Relaxed structures: Pd6In3Hf2Ga

In Pd6In3Hf2Ga, every Hf atom was replaced by Mg, Ti or Tl. Each began in the structure of Pd6In3Hf2Ga, and the atoms and the lattice relaxed within its symmetry.

Pd6In3Hf2Ga (Cmmm), relaxed in SOGGA11 (VASP):
{"group": "Cmmm", "cell": {"a": 4.692, "b": 13.874, "c": 6.663}, "sites": [["Ga", "2c", 0, 0.5, 0.5], ["Hf", "4j", 0, 0.161, 0.5], ["In", "2b", 0, 0.5, 0], ["In", "4i", 0, 0.1709, 0], ["Pd", "4k", 0, 0, 0.2592], ["Pd", "8n", 0, 0.3326, 0.2798]]}

Pd6In3Mg2Ga (Cmmm), relaxed in PBEsol (our DFT code):
{"group": "Cmmm", "cell": {"a": 4.475, "b": 13.471, "c": 6.408}, "sites": [["Ga", "2c", 0, 0.5, 0.5], ["In", "2b", 0, 0.5, 0], ["In", "4i", 0, 0.1693, 0], ["Mg", "4j", 0, 0.169, 0.5], ["Pd", "4k", 0, 0, 0.2641], ["Pd", "8n", 0, 0.34, 0.2604]]}

Pd6In3Mg2Ga (Cmmm), relaxed in SOGGA11 (VASP):
{"group": "Cmmm", "cell": {"a": 4.58, "b": 13.809, "c": 6.529}, "sites": [["Ga", "2c", 0, 0.5, 0.5], ["In", "2b", 0, 0.5, 0], ["In", "4i", 0, 0.1696, 0], ["Mg", "4j", 0, 0.1699, 0.5], ["Pd", "4k", 0, 0, 0.2651], ["Pd", "8n", 0, 0.3417, 0.2616]]}

Pd6In3Mg2Ga (Cmmm), relaxed in r2SCAN+SOC (our DFT code):
{"group": "Cmmm", "cell": {"a": 4.499, "b": 13.537, "c": 6.44}, "sites": [["Ga", "2c", 0, 0.5, 0.5], ["In", "2b", 0, 0.5, 0], ["In", "4i", 0, 0.1693, 0], ["Mg", "4j", 0, 0.1687, 0.5], ["Pd", "4k", 0, 0, 0.2638], ["Pd", "8n", 0, 0.3397, 0.2609]]}

Pd6In3Mg2Ga (Cmmm), relaxed in HSE12s (our DFT code):
{"group": "Cmmm", "cell": {"a": 4.503, "b": 13.546, "c": 6.451}, "sites": [["Ga", "2c", 0, 0.5, 0.5], ["In", "2b", 0, 0.5, 0], ["In", "4i", 0, 0.1696, 0], ["Mg", "4j", 0, 0.1678, 0.5], ["Pd", "4k", 0, 0, 0.262], ["Pd", "8n", 0, 0.3394, 0.2606]]}

Pd6In3Ti2Ga (Cmmm), relaxed in PBEsol (our DFT code):
{"group": "Cmmm", "cell": {"a": 4.475, "b": 13.385, "c": 6.443}, "sites": [["Ga", "2c", 0, 0.5, 0.5], ["In", "2b", 0, 0.5, 0], ["In", "4i", 0, 0.1678, 0], ["Pd", "4k", 0, 0, 0.2719], ["Pd", "8n", 0, 0.3307, 0.2792], ["Ti", "4j", 0, 0.1628, 0.5]]}

Pd6In3Ti2Ga (Cmmm), relaxed in SOGGA11 (VASP):
{"group": "Cmmm", "cell": {"a": 4.559, "b": 13.643, "c": 6.62}, "sites": [["Ga", "2c", 0, 0.5, 0.5], ["In", "2b", 0, 0.5, 0], ["In", "4i", 0, 0.1677, 0], ["Pd", "4k", 0, 0, 0.2761], ["Pd", "8n", 0, 0.33, 0.2829], ["Ti", "4j", 0, 0.1631, 0.5]]}

Pd6In3Ti2Ga (Cmmm), relaxed in r2SCAN+SOC (our DFT code):
{"group": "Cmmm", "cell": {"a": 4.498, "b": 13.449, "c": 6.497}, "sites": [["Ga", "2c", 0, 0.5, 0.5], ["In", "2b", 0, 0.5, 0], ["In", "4i", 0, 0.168, 0], ["Pd", "4k", 0, 0, 0.2722], ["Pd", "8n", 0, 0.3308, 0.2795], ["Ti", "4j", 0, 0.1628, 0.5]]}

Pd6In3Ti2Ga (Cmmm), relaxed in HSE12s (our DFT code):
{"group": "Cmmm", "cell": {"a": 4.484, "b": 13.423, "c": 6.509}, "sites": [["Ga", "2c", 0, 0.5, 0.5], ["In", "2b", 0, 0.5, 0], ["In", "4i", 0, 0.1683, 0], ["Pd", "4k", 0, 0, 0.2726], ["Pd", "8n", 0, 0.3302, 0.2805], ["Ti", "4j", 0, 0.163, 0.5]]}

Pd6In3Tl2Ga (Cmmm), relaxed in PBEsol (our DFT code):
{"group": "Cmmm", "cell": {"a": 4.581, "b": 13.899, "c": 6.491}, "sites": [["Ga", "2c", 0, 0.5, 0.5], ["In", "2b", 0, 0.5, 0], ["In", "4i", 0, 0.1701, 0], ["Pd", "4k", 0, 0, 0.2558], ["Pd", "8n", 0, 0.3463, 0.2474], ["Tl", "4j", 0, 0.1699, 0.5]]}

Pd6In3Tl2Ga (Cmmm), relaxed in SOGGA11 (VASP):
{"group": "Cmmm", "cell": {"a": 4.647, "b": 14.259, "c": 6.66}, "sites": [["Ga", "2c", 0, 0.5, 0.5], ["In", "2b", 0, 0.5, 0], ["In", "4i", 0, 0.1699, 0], ["Pd", "4k", 0, 0, 0.261], ["Pd", "8n", 0, 0.349, 0.2507], ["Tl", "4j", 0, 0.1704, 0.5]]}

Pd6In3Tl2Ga (Cmmm), relaxed in r2SCAN+SOC (our DFT code):
{"group": "Cmmm", "cell": {"a": 4.62, "b": 14.054, "c": 6.493}, "sites": [["Ga", "2c", 0, 0.5, 0.5], ["In", "2b", 0, 0.5, 0], ["In", "4i", 0, 0.1701, 0], ["Pd", "4k", 0, 0, 0.2549], ["Pd", "8n", 0, 0.3469, 0.2462], ["Tl", "4j", 0, 0.1697, 0.5]]}

Pd6In3Tl2Ga (Cmmm), relaxed in HSE12s (our DFT code):
{"group": "Cmmm", "cell": {"a": 4.637, "b": 13.987, "c": 6.498}, "sites": [["Ga", "2c", 0, 0.5, 0.5], ["In", "2b", 0, 0.5, 0], ["In", "4i", 0, 0.1698, 0], ["Pd", "4k", 0, 0, 0.2516], ["Pd", "8n", 0, 0.3451, 0.2458], ["Tl", "4j", 0, 0.1688, 0.5]]}

Pd6In3Tl2Ga (Cmmm), relaxed in HSE06 (our DFT code):
{"group": "Cmmm", "cell": {"a": 4.634, "b": 14.023, "c": 6.508}, "sites": [["Ga", "2c", 0, 0.5, 0.5], ["In", "2b", 0, 0.5, 0], ["In", "4i", 0, 0.17, 0], ["Pd", "4k", 0, 0, 0.2529], ["Pd", "8n", 0, 0.346, 0.246], ["Tl", "4j", 0, 0.1693, 0.5]]}
